Relaxed structures: InAl3N3As

Hydrostatic pressure was applied to InAl3N3As. The atoms and the lattice relaxed at each pressure.

InAl3N3As (Pm), relaxed in rMS-RPBEl (VASP):
{"group": "Pm", "cell": {"a": 5.435, "b": 3.408, "c": 6.207, "beta": 90.61}, "sites": [["Al", "1a", 0.9741, 0, 0.7189], ["Al", "1b", 0.4864, 0.5, 0.8334], ["Al", "1b", 0.9751, 0.5, 0.1095], ["As", "1a", 0.1051, 0, 0.3486], ["In", "1a", 0.5719, 0, 0.3338], ["N", "1a", 0.6185, 0, 0.7094], ["N", "1b", 0.1175, 0.5, 0.8324], ["N", "1b", 0.6315, 0.5, 0.1139]]}

InAl3N3As (Pm), at 4 GPa, relaxed in r2SCAN (our DFT code):
{"group": "Pm", "cell": {"a": 5.346, "b": 3.358, "c": 6.099, "beta": 90.66}, "sites": [["Al", "1a", 0.9757, 0, 0.7182], ["Al", "1b", 0.4864, 0.5, 0.8331], ["Al", "1b", 0.9763, 0.5, 0.1105], ["As", "1a", 0.1042, 0, 0.3488], ["In", "1a", 0.5707, 0, 0.3346], ["N", "1a", 0.6184, 0, 0.7078], ["N", "1b", 0.1174, 0.5, 0.832], ["N", "1b", 0.6309, 0.5, 0.1151]]}

InAl3N3As (Pm), at 4 GPa, relaxed in PBEsol (our DFT code):
{"group": "Pm", "cell": {"a": 5.356, "b": 3.337, "c": 6.112, "beta": 90.76}, "sites": [["Al", "1a", 0.974, 0, 0.7195], ["Al", "1b", 0.4855, 0.5, 0.8319], ["Al", "1b", 0.9757, 0.5, 0.1092], ["As", "1a", 0.1065, 0, 0.3513], ["In", "1a", 0.5727, 0, 0.335], ["N", "1a", 0.6176, 0, 0.7072], ["N", "1b", 0.1179, 0.5, 0.8315], ["N", "1b", 0.6301, 0.5, 0.1144]]}

InAl3N3As (Pm), at 4 GPa, relaxed in HSE06 (our DFT code):
{"group": "Pm", "cell": {"a": 5.346, "b": 3.357, "c": 6.079, "beta": 90.76}, "sites": [["Al", "1a", 0.9753, 0, 0.7188], ["Al", "1b", 0.4864, 0.5, 0.833], ["Al", "1b", 0.9761, 0.5, 0.1106], ["As", "1a", 0.1052, 0, 0.349], ["In", "1a", 0.5708, 0, 0.3338], ["N", "1a", 0.6183, 0, 0.7065], ["N", "1b", 0.1173, 0.5, 0.832], ["N", "1b", 0.6308, 0.5, 0.1163]]}

InAl3N3As (Pm), at 8 GPa, relaxed in r2SCAN (our DFT code):
{"group": "Pm", "cell": {"a": 5.302, "b": 3.328, "c": 6.055, "beta": 90.71}, "sites": [["Al", "1a", 0.9757, 0, 0.7184], ["Al", "1b", 0.4857, 0.5, 0.8323], ["Al", "1b", 0.9768, 0.5, 0.1104], ["As", "1a", 0.1049, 0, 0.3497], ["In", "1a", 0.5719, 0, 0.3355], ["N", "1a", 0.6176, 0, 0.7074], ["N", "1b", 0.1174, 0.5, 0.8314], ["N", "1b", 0.63, 0.5, 0.1148]]}

InAl3N3As (Pm), at 8 GPa, relaxed in PBEsol (our DFT code):
{"group": "Pm", "cell": {"a": 5.311, "b": 3.306, "c": 6.065, "beta": 90.83}, "sites": [["Al", "1a", 0.9738, 0, 0.7198], ["Al", "1b", 0.4847, 0.5, 0.831], ["Al", "1b", 0.9762, 0.5, 0.1093], ["As", "1a", 0.1073, 0, 0.3523], ["In", "1a", 0.5741, 0, 0.3359], ["N", "1a", 0.6167, 0, 0.7068], ["N", "1b", 0.1179, 0.5, 0.8309], ["N", "1b", 0.6293, 0.5, 0.114]]}

InAl3N3As (Pm), at 8 GPa, relaxed in HSE06 (our DFT code):
{"group": "Pm", "cell": {"a": 5.302, "b": 3.327, "c": 6.036, "beta": 90.82}, "sites": [["Al", "1a", 0.9752, 0, 0.719], ["Al", "1b", 0.4857, 0.5, 0.8322], ["Al", "1b", 0.9765, 0.5, 0.1105], ["As", "1a", 0.1058, 0, 0.35], ["In", "1a", 0.5721, 0, 0.3347], ["N", "1a", 0.6174, 0, 0.7062], ["N", "1b", 0.1173, 0.5, 0.8314], ["N", "1b", 0.63, 0.5, 0.1159]]}

InAl3N3As (Pm), at 16 GPa, relaxed in r2SCAN (our DFT code):
{"group": "Pm", "cell": {"a": 5.224, "b": 3.275, "c": 5.981, "beta": 90.8}, "sites": [["Al", "1a", 0.9754, 0, 0.7189], ["Al", "1b", 0.4846, 0.5, 0.831], ["Al", "1b", 0.9776, 0.5, 0.1104], ["As", "1a", 0.1061, 0, 0.3514], ["In", "1a", 0.5742, 0, 0.3369], ["N", "1a", 0.6162, 0, 0.7069], ["N", "1b", 0.1173, 0.5, 0.8305], ["N", "1b", 0.6286, 0.5, 0.114]]}

InAl3N3As (Pm), at 16 GPa, relaxed in PBEsol (our DFT code):
{"group": "Pm", "cell": {"a": 5.231, "b": 3.253, "c": 5.987, "beta": 90.96}, "sites": [["Al", "1a", 0.9732, 0, 0.7204], ["Al", "1b", 0.4834, 0.5, 0.8295], ["Al", "1b", 0.9774, 0.5, 0.1096], ["As", "1a", 0.1088, 0, 0.3544], ["In", "1a", 0.5765, 0, 0.337], ["N", "1a", 0.6151, 0, 0.7059], ["N", "1b", 0.1177, 0.5, 0.8302], ["N", "1b", 0.6279, 0.5, 0.1131]]}

InAl3N3As (Pm), at 16 GPa, relaxed in rMS-RPBEl (VASP):
{"group": "Pm", "cell": {"a": 5.252, "b": 3.28, "c": 6.029, "beta": 90.82}, "sites": [["Al", "1a", 0.9737, 0, 0.7196], ["Al", "1b", 0.4833, 0.5, 0.8301], ["Al", "1b", 0.9768, 0.5, 0.1095], ["As", "1a", 0.1086, 0, 0.3527], ["In", "1a", 0.5775, 0, 0.3378], ["N", "1a", 0.6151, 0, 0.7076], ["N", "1b", 0.1172, 0.5, 0.8302], ["N", "1b", 0.6277, 0.5, 0.1124]]}

InAl3N3As (Pm), at 16 GPa, relaxed in HSE06 (our DFT code):
{"group": "Pm", "cell": {"a": 5.225, "b": 3.274, "c": 5.964, "beta": 90.93}, "sites": [["Al", "1a", 0.9748, 0, 0.7196], ["Al", "1b", 0.4845, 0.5, 0.8307], ["Al", "1b", 0.9775, 0.5, 0.1105], ["As", "1a", 0.1071, 0, 0.3519], ["In", "1a", 0.5744, 0, 0.336], ["N", "1a", 0.6159, 0, 0.7057], ["N", "1b", 0.1172, 0.5, 0.8306], ["N", "1b", 0.6286, 0.5, 0.1149]]}
